Relaxed structures: Co3PtNi2

Films of Co3PtNi2 were cut with (100) or (110) faces. Each has the bulk's composition, and bare surfaces. Indices refer to the conventional cell of the ordered crystal (C2/m). The in-plane lattice was held at the bulk's, and all atoms relaxed.

Co3PtNi2 (C2/m), spin-polarized, relaxed in PBEsol:
{"group": "C2/m", "cell": {"a": 8.36, "b": 2.558, "c": 7.024, "beta": 115.11}, "sites": [["Co", "2c", 0, 0, 0.5], ["Co", "4i", 0.164, 0.5, 0.8204], ["Ni", "4i", 0.1696, 0.5, 0.343], ["Pt", "2a", 0, 0, 0]]}

The (100) surface of Co3PtNi2 (C2/m), 11.4 Å film, spin-polarized, relaxed in r2SCAN:
18
Lattice="6.91 0 0 0 2.6086 0 0 0 23.1377" pbc="T T F"
Ni 3.716 0 6.538
Co 6.578 0 6.597
Pt 1.723 1.304 7.473
Co 5.143 1.304 7.873
Ni 0.018 0 9.008
Co 3.437 0 8.999
Co 1.666 1.304 10.248
Ni 5.281 1.304 10.284
Co 0.035 0 11.569
Pt 3.49 0 11.569
Ni 1.699 1.304 12.854
Co 5.314 1.304 12.89
Ni 0.052 0 14.129
Co 3.542 0 14.139
Co 1.837 1.304 15.264
Pt 5.256 1.304 15.665
Co 0.402 0 16.541
Ni 3.264 0 16.6

The (100) surface of Co3PtNi2 (C2/m), 11.4 Å film, spin-polarized, relaxed in PBEsol:
18
Lattice="7.0236 0 0 0 2.5575 0 0 0 23.1377" pbc="T T F"
Ni 3.762 0 6.651
Co 6.73 0 6.673
Pt 1.741 1.279 7.568
Co 5.264 1.279 7.934
Co 3.494 0 9.036
Ni 0.026 0 9.071
Co 1.711 1.279 10.278
Ni 5.361 1.279 10.319
Co 0.035 0 11.569
Pt 3.547 0 11.569
Ni 1.734 1.279 12.819
Co 5.383 1.279 12.86
Ni 0.045 0 14.067
Co 3.601 0 14.102
Co 1.83 1.279 15.204
Pt 5.354 1.279 15.57
Co 0.365 0 16.465
Ni 3.333 0 16.487

The (110) surface of Co3PtNi2 (C2/m), 9.7 Å film, spin-polarized, relaxed in r2SCAN:
24
Lattice="4.4371 -0.0561 0 -1.6266 6.3687 0 0 0 21.8969" pbc="T T F"
Co 1.469 1.368 6.632
Ni 2.786 4.329 6.613
Pt 3.686 0.286 7.099
Co 0.55 3.529 7.367
Co -0.187 5.693 8.022
Ni 2.885 2.556 8.126
Co 0.647 1.654 8.883
Ni 2.095 4.726 8.858
Pt 2.888 0.587 9.717
Co -0.092 3.863 9.701
Ni 2.137 2.945 10.515
Co -0.965 5.951 10.592
Co -0.043 2.052 11.305
Ni 1.292 5.002 11.382
Pt 2.167 0.991 12.18
Co -0.916 4.14 12.196
Ni 1.334 3.221 13.039
Co 2.782 6.293 13.014
Ni 0.544 5.391 13.77
Co 3.616 2.254 13.875
Co 2.879 4.418 14.53
Pt 1.37 1.292 14.798
Co 3.587 0.211 15.264
Ni 0.643 3.618 15.284

The (110) surface of Co3PtNi2 (C2/m), 9.7 Å film, spin-polarized, relaxed in PBEsol:
24
Lattice="4.3712 0 0 -1.5213 6.4194 0 0 0 21.8969" pbc="T T F"
Co 1.414 1.37 6.735
Ni 2.874 4.448 6.701
Pt 3.609 0.329 7.178
Co 0.666 3.568 7.462
Ni 2.883 2.634 8.149
Co -0.123 5.746 8.146
Co 0.666 1.686 8.922
Ni 2.099 4.798 8.947
Pt 2.869 0.662 9.725
Co -0.075 3.876 9.764
Ni 2.108 2.974 10.542
Co -0.846 6.045 10.552
Co -0.045 2.035 11.345
Ni 1.373 5.107 11.355
Co -0.816 4.204 12.133
Pt 2.132 0.998 12.172
Ni 1.381 3.282 12.95
Co 2.814 6.394 12.975
Ni 0.597 5.446 13.748
Co 3.604 2.335 13.751
Co 2.814 4.513 14.435
Pt 1.393 1.331 14.719
Co 3.588 0.29 15.162
Ni 0.606 3.632 15.196
